Relaxed structures: K2Te3

Shear strain was applied to K2Te3 between [010] and [001]. The strain is the decrease of the right angle between them, in hundredths of a radian. Only the atoms relaxed in the strained cells.

K2Te3 (Pnma), relaxed in PBEsol (GPAW):
{"group": "Pnma", "cell": {"a": 16.034, "b": 10.149, "c": 4.438}, "sites": [["K", "8d", 0.1241, 0.0292, 0.237], ["Te", "4c", 0.0131, 0.25, 0.6832], ["Te", "4c", 0.1235, 0.75, 0.7274], ["Te", "4c", 0.2406, 0.25, 0.8139]]}

K2Te3 (Pnma), +1.2% shear strain between [010] and [001], relaxed in PBEsol (GPAW):
{"group": "P2_1/c", "cell": {"a": 4.435, "b": 16.046, "c": 11.026, "beta": 113.03}, "sites": [["K", "4e", 0.2665, 0.1233, 0.0305], ["K", "4e", 0.2894, 0.625, 0.0282], ["Te", "4e", 0.0656, 0.2407, 0.2519], ["Te", "4e", 0.0664, 0.5129, 0.2498], ["Te", "4e", 0.479, 0.1236, 0.7511]]}

K2Te3 (Pnma), +2.4% shear strain between [010] and [001], relaxed in PBEsol (GPAW):
{"group": "P2_1/c", "cell": {"a": 4.436, "b": 16.046, "c": 10.977, "beta": 112.45}, "sites": [["K", "4e", 0.2666, 0.1225, 0.0317], ["K", "4e", 0.2866, 0.626, 0.027], ["Te", "4e", 0.0667, 0.5128, 0.2497], ["Te", "4e", 0.0679, 0.2407, 0.2538], ["Te", "4e", 0.4806, 0.1236, 0.7522]]}

K2Te3 (Pnma), +3.6% shear strain between [010] and [001], relaxed in PBEsol (GPAW):
{"group": "P2_1/c", "cell": {"a": 4.436, "b": 16.046, "c": 10.929, "beta": 111.87}, "sites": [["K", "4e", 0.267, 0.1217, 0.0331], ["K", "4e", 0.282, 0.6269, 0.0254], ["Te", "4e", 0.0676, 0.5125, 0.2496], ["Te", "4e", 0.0712, 0.2406, 0.2563], ["Te", "4e", 0.4834, 0.1238, 0.7537]]}
